Relaxed structures: NiCuAl3

Hydrostatic pressure was applied to NiCuAl3. The atoms and the lattice relaxed at each pressure.

NiCuAl3 (P3m1), at 2.5 GPa, relaxed in PBEsol (VASP):
{"group": "P3m1", "cell": {"a": 4.036, "c": 4.858}, "sites": [["Al", "1a", 0, 0, 0.6375], ["Al", "1b", "1/3", "2/3", 0.0284], ["Al", "1c", "2/3", "1/3", 0.3473], ["Cu", "1c", "2/3", "1/3", 0.8475], ["Ni", "1a", 0, 0, 0.1393]]}

NiCuAl3 (P3m1), at 5 GPa, relaxed in PBEsol (VASP):
{"group": "P3m1", "cell": {"a": 4.012, "c": 4.832}, "sites": [["Al", "1a", 0, 0, 0.6375], ["Al", "1b", "1/3", "2/3", 0.0278], ["Al", "1c", "2/3", "1/3", 0.3477], ["Cu", "1c", "2/3", "1/3", 0.8474], ["Ni", "1a", 0, 0, 0.1396]]}

NiCuAl3 (P3m1), at 10 GPa, relaxed in PBEsol (VASP):
{"group": "P3m1", "cell": {"a": 3.968, "c": 4.787}, "sites": [["Al", "1a", 0, 0, 0.6374], ["Al", "1b", "1/3", "2/3", 0.0267], ["Al", "1c", "2/3", "1/3", 0.3483], ["Cu", "1c", "2/3", "1/3", 0.8474], ["Ni", "1a", 0, 0, 0.1401]]}
